Relaxed structures: Ta2Ru2IrCo3

Biaxial strain was applied to Ta2Ru2IrCo3 in the (001) plane. Positive strain is tensile. Indices refer to the conventional cell of the ordered crystal (C2/m). On the tetragonal axes of the simpler crystal in which Co and Ru aren't told apart, (001) is of the type {101}. The atoms and the rest of the lattice relaxed, so that the only stress is the imposed one.

Ta2Ru2IrCo3 (C2/m), -1.5% biaxial strain in the (001) plane, relaxed in PBEsol (VASP):
{"group": "C2/m", "cell": {"a": 8.96, "b": 5.246, "c": 5.305, "beta": 124.16}, "sites": [["Co", "2c", 0, 0, 0.5], ["Co", "4e", 0.25, 0.25, 0], ["Ir", "2b", 0, 0.5, 0], ["Ru", "4f", 0.25, 0.25, 0.5], ["Ta", "2a", 0, 0, 0], ["Ta", "2d", 0, 0.5, 0.5]]}

Ta2Ru2IrCo3 (C2/m), -0.75% biaxial strain in the (001) plane, relaxed in PBEsol (VASP):
{"group": "C2/m", "cell": {"a": 9.028, "b": 5.286, "c": 5.302, "beta": 124.48}, "sites": [["Co", "2c", 0, 0, 0.5], ["Co", "4e", 0.25, 0.25, 0], ["Ir", "2b", 0, 0.5, 0], ["Ru", "4f", 0.25, 0.25, 0.5], ["Ta", "2a", 0, 0, 0], ["Ta", "2d", 0, 0.5, 0.5]]}

Ta2Ru2IrCo3 (C2/m), +0.75% biaxial strain in the (001) plane, relaxed in PBEsol (VASP):
{"group": "C2/m", "cell": {"a": 9.164, "b": 5.365, "c": 5.298, "beta": 125.1}, "sites": [["Co", "2c", 0, 0, 0.5], ["Co", "4e", 0.25, 0.25, 0], ["Ir", "2b", 0, 0.5, 0], ["Ru", "4f", 0.25, 0.25, 0.5], ["Ta", "2a", 0, 0, 0], ["Ta", "2d", 0, 0.5, 0.5]]}

Ta2Ru2IrCo3 (C2/m), +1.5% biaxial strain in the (001) plane, relaxed in PBEsol (VASP):
{"group": "C2/m", "cell": {"a": 9.17, "b": 5.405, "c": 5.296, "beta": 124.86}, "sites": [["Co", "2c", 0, 0, 0.5], ["Co", "4f", 0.25, 0.25, 0.5], ["Ir", "2b", 0, 0.5, 0], ["Ru", "4e", 0.25, 0.25, 0], ["Ta", "2a", 0, 0, 0], ["Ta", "2d", 0, 0.5, 0.5]]}

Ta2Ru2IrCo3 (C2/m), +1.5% biaxial strain in the (001) plane, other dimensions held, relaxed in PBEsol (VASP):
{"group": "C2/m", "cell": {"a": 9.233, "b": 5.405, "c": 5.326, "beta": 125.19}, "sites": [["Co", "2c", 0, 0, 0.5], ["Co", "4e", 0.25, 0.25, 0], ["Ir", "2b", 0, 0.5, 0], ["Ru", "4f", 0.25, 0.25, 0.5], ["Ta", "2a", 0, 0, 0], ["Ta", "2d", 0, 0.5, 0.5]]}
